Computed properties of CdSTe4 (Pmn21)

CdSTe4 was derived from CdSO4 (Pmn21) by replacing O by Te.

Method
Structure relaxed by PBEsol in the program VASP. Relaxed separately: the machine-learned potential SevenNet-0.

Computing times, on virtual CPUs of a shared server
Method | k-points | One run
PBEsol (VASP) | 4×6×6 | 2.7 min on 6 CPUs
r2SCAN+rVV10 (VASP) | 4×6×6 | 5.8 min on 12 CPUs
SevenNet-0 | n/a | under 1 s on 1 CPU
One run is the wall time to compute the 12-atom cell from scratch, at fixed geometry with those k-points, plus any analysis of its bands, orbitals and charges, which differs between methods.

An atom moved by 2.3 Å as the cell relaxed, so its bonds may not be those that it was built with. The cell's proportions changed by 44% as it relaxed. A machine-learned potential finds that this structure, once disturbed, distorts and gains at least 79 meV per atom. The density of states is a broadened average over interpolated bands, and can be 20% or more from the value at the Fermi level itself. The formation energy's elemental references include the S8 molecule.

Structure
{"space_group": "Pmn21 (No. 31)", "abc_angstrom": [8.567, 7.863, 5.494], "angles": [90, 90, 90], "sites": [["Te", "4b", 0.2446, 0.2191, 0.0105], ["Te", "2a", 0, 0.0665, 0.7285], ["Te", "2a", 0, 0.6644, 0.113], ["S", "2a", 0, 0.5832, 0.6831], ["Cd", "2a", 0, 0.3241, 0.3501]]}

Properties
Formation energy (eV/atom): PBEsol gives 0.080, SevenNet-0 gives −0.083
Volume per atom (Å³): PBEsol gives 30.84, SevenNet-0 gives 34.01
Density of states within 0.4 eV of E_F (states/eV per atom): PBEsol gives 0.55

It has no band gap in PBEsol, and the states at the Fermi level are mainly Te p.

Stability
At 0 K, SevenNet-0 finds it unstable, with imaginary vibration at the zone centre (down to 80i cm⁻¹). In PBEsol it is unstable against its elements.